Trigonal Pb2CdSnSe4 from first principles

The starting structure is that of Pb3CdSe4 (R-3m), with 1/3 of the Pb replaced by Sn in one ordered arrangement.

How was it computed?
We optimised the atoms and lattice with plane-wave HSE06 in our DFT code, keeping the symmetry. For comparison we relaxed it with r2SCAN (our DFT code) and the machine-learned potential MACE-MPA-0.

Computing times, on virtual CPUs of a shared AMD EPYC server
Method | k-points | One run
HSE06 (our DFT code) | 4×4×4 | 76 s on 2 CPUs
r2SCAN (our DFT code) | 7×7×7 | 1.9 min on 1 CPU
SCAN+rVV10 (VASP) | 7×7×7 | not given
SCAN (VASP) | 7×7×7 | not given
DD-PBE0 (our DFT code) | 4×4×4 | 76 s on 2 CPUs
MACE-MPA-0 | n/a | under 1 s on 1 CPU
One run is the wall time to compute the 8-atom cell from scratch, at fixed geometry with those k-points, plus any analysis of its bands, orbitals and charges, which differs between methods. One run of DD-PBE0 (our DFT code) leaves out the run for its permittivity. Semilocal runs correct the energies, forces and stresses of HSE06 (our DFT code) for a coarse k-mesh, and a single run's time leaves them out.

Spin-orbit coupling is left out of the properties listed below, though the crystal holds Pb. The HSE06 k-mesh is coarse, which can put its gap about 0.05 eV off.

Where are the atoms?
Trigonal, R3m (No. 160, hexagonal axes), with a = 4.259 Å, c = 41.539 Å
Se 3a (0, 0, 0.8783), 3a (0, 0, 0.6284), 3a (0, 0, 0.3683), 3a (0, 0, 0.1235)
Cd 3a (0, 0, 0.9994)
Sn 3a (0, 0, 0.2536)
Pb 3a (0, 0, 0.7470), 3a (0, 0, 0.5014)

Cd has 6 Se at 2.87 to 2.92 Å; Sn has 6 Se at 3.00 to 3.01 Å; Pb has 6 Se at 3.04 to 3.10 Å.

What does the calculation predict?
Property | Method and value
Band gap (eV) | HSE06 gives 0.66, r2SCAN gives 0.55
Formation energy (eV/atom) | HSE06 gives −0.546, r2SCAN gives −0.598, MACE-MPA-0 gives −0.514
Volume per atom (Å³) | HSE06 gives 27.18, r2SCAN gives 27.23, MACE-MPA-0 gives 27.81
Bulk modulus (GPa) | MACE-MPA-0 gives 48
Harmonic-mean hole mass (m_e) | r2SCAN gives 0.25
Highest TO phonon at Γ (cm⁻¹) | HSE06 gives 161, r2SCAN gives 160, MACE-MPA-0 gives 165

In HSE06 the gap is direct. PBEsol in our DFT code disagrees on the band gap, giving 0.13 eV. All-electron WC in the program FLEUR disagrees on the band gap, giving 0.23 eV.

What is known of its stability?
At 0 K, HSE06 finds no imaginary vibration at the zone centre.